Relaxed structures from a DFT study of Ge on Al's site in AlN (P63mc)

They can include metastable forms and reference structures, such as a clean host or a free molecule. Learned potentials proposed many of the starting structures, and made any amorphous part.

A periodic cell (Al31GeN32, atomic moments summing to 0.6 μB), relaxed in HSE06:
64
Lattice="7.7677 2.6908 -4.9791 -1.5535 8.0724 -4.9791 7.7677 2.6908 4.9791" pbc="T T T"
N 4.659 9.862 -8.049
N 7.776 9.858 -8.046
Al 3.098 8.966 -7.46
Al 6.219 8.963 -7.455
N 7.835 6.396 -5.656
N 4.649 6.284 -5.578
N 3.076 8.971 -5.564
N 6.212 8.955 -5.559
N 9.332 8.989 -5.561
N 10.862 11.64 -5.561
Al 4.694 4.492 -4.971
Al 6.224 7.141 -4.972
Al -0.027 7.188 -4.962
Al 3.1 7.179 -4.972
Al 9.359 7.211 -4.974
Al 4.653 9.844 -4.985
Al 7.765 9.856 -4.96
Al 10.879 9.863 -4.969
Al 12.415 12.506 -4.974
Ge 7.596 4.582 -4.911
N 1.578 4.495 -3.101
N 4.671 4.47 -3.067
N 10.884 4.481 -3.065
N 3.118 7.169 -3.073
N 6.23 7.173 -3.067
N 9.324 7.177 -3.07
N 12.42 7.179 -3.091
N 4.664 9.838 -3.101
N 7.764 9.878 -3.057
N 10.873 9.866 -3.071
N 13.974 9.871 -3.091
N 7.815 4.457 -2.939
Al 3.11 3.588 -2.487
Al 6.213 3.574 -2.454
Al 1.565 6.272 -2.483
Al 4.675 6.269 -2.49
Al 7.777 6.286 -2.454
Al 10.883 6.277 -2.476
Al 3.117 8.962 -2.483
Al 6.216 8.966 -2.487
Al 9.318 8.977 -2.482
Al 12.43 8.968 -2.492
Al 9.366 3.56 -2.44
N 13.912 6.16 -0.677
N 1.463 0.948 -0.55
N 3.113 3.591 -0.586
N 6.214 3.574 -0.566
N 9.344 3.574 -0.551
N 4.664 6.276 -0.59
N 7.779 6.284 -0.567
N 10.885 6.286 -0.58
N 6.213 8.96 -0.586
N 9.305 8.994 -0.586
Al 3.082 1.809 0.018
Al 4.662 4.484 -0.002
Al 7.779 4.477 -0.012
Al 10.882 4.491 0.021
Al 6.215 7.173 -0.002
Al 9.336 7.192 -0.005
N 7.75 4.494 1.887
N 10.862 4.481 1.925
Al 6.2 3.562 2.432
Al 7.782 6.302 2.432
Al 9.287 3.606 2.499
